Relaxed structures: LaPd2Ge2

In LaPd2Ge2 at 8 GPa, every Pd atom was replaced by Ni or Ru. Each began in the structure of LaPd2Ge2, and the atoms and the lattice relaxed at 8 GPa within its symmetry.

LaPd2Ge2 (I4/mmm), at 8 GPa, relaxed in LDA (VASP):
{"group": "I4/mmm", "cell": {"a": 4.217, "c": 9.863}, "sites": [["Ge", "4e", 0, 0, 0.3783], ["La", "2a", 0, 0, 0], ["Pd", "4d", 0, 0.5, 0.25]]}

LaNi2Ge2 (I4/mmm), at 8 GPa, relaxed in LDA (VASP):
{"group": "I4/mmm", "cell": {"a": 4.058, "c": 9.461}, "sites": [["Ge", "4e", 0, 0, 0.367], ["La", "2a", 0, 0, 0], ["Ni", "4d", 0, 0.5, 0.25]]}

LaRu2Ge2 (I4/mmm), at 8 GPa, relaxed in LDA (VASP):
{"group": "I4/mmm", "cell": {"a": 4.183, "c": 9.762}, "sites": [["Ge", "4e", 0, 0, 0.3689], ["La", "2a", 0, 0, 0], ["Ru", "4d", 0, 0.5, 0.25]]}
